Computed properties of Cs2NaLaBr5Cl (I4mm)

This crystal was derived from Cs2NaLaCl6 (Fm-3m) by replacing 83.3% of the Cl by Br in an ordered pattern.

The geometry is from PBEsol (VASP, 450 eV cutoff) under symmetry constraints. Single-point runs followed with the hybrid HSE06@PBE (GPAW). Values from the machine-learned potential SevenNet-l3i5+D3(BJ) follow a separate relaxation.

Computing times, on virtual CPUs of a shared Intel Xeon server
Method | k-points | One run
PBEsol (VASP) | 4×4×4 | not given
HSE06@PBE (GPAW) | 2×2×2 | 98 s on 2 CPUs
SevenNet-l3i5+D3(BJ) | n/a | under 1 s on 1 CPU
One run is the wall time to compute the 10-atom cell from scratch, at fixed geometry with those k-points, plus any analysis of its bands, orbitals and charges, which differs between methods.

A machine-learned potential finds that this structure, once disturbed, distorts and gains at least 7 meV per atom. The formation energy's elemental references include the Br2 molecule.

data_Cs2NaLaBr5Cl
_symmetry_space_group_name_H-M 'I4mm'
_symmetry_Int_Tables_number 107
_cell_length_a 8.129
_cell_length_b 8.129
_cell_length_c 11.158
_cell_angle_alpha 90
_cell_angle_beta 90
_cell_angle_gamma 90
loop_
_atom_site_label
_atom_site_fract_x
_atom_site_fract_y
_atom_site_fract_z
Na1 0 0 0.5091
Br1 0 0 0.2527
Br2 0.2488 0.2488 0.4987
Cl1 0 0 0.751
Cs1 0 0.5 0.2487
La1 0 0 0.9948

Property | Method and value
Band gap (eV) | PBEsol gives 4.26, HSE06@PBE gives 5.72
Formation energy (eV/atom) | PBEsol gives −2.017, SevenNet-l3i5+D3(BJ) gives −2.126
Volume per atom (Å³) | PBEsol gives 36.86, SevenNet-l3i5+D3(BJ) gives 37.47
Mean electronic permittivity | PBEsol gives 3.05

In PBEsol the gap is direct; the valence edge is mainly Br p; the conduction edge is mainly La f. LDA in the program GPAW has no result, as it didn't converge within the allowed steps.

At 0 K, PBEsol finds it unstable, with imaginary vibration at the zone centre (down to 31i cm⁻¹).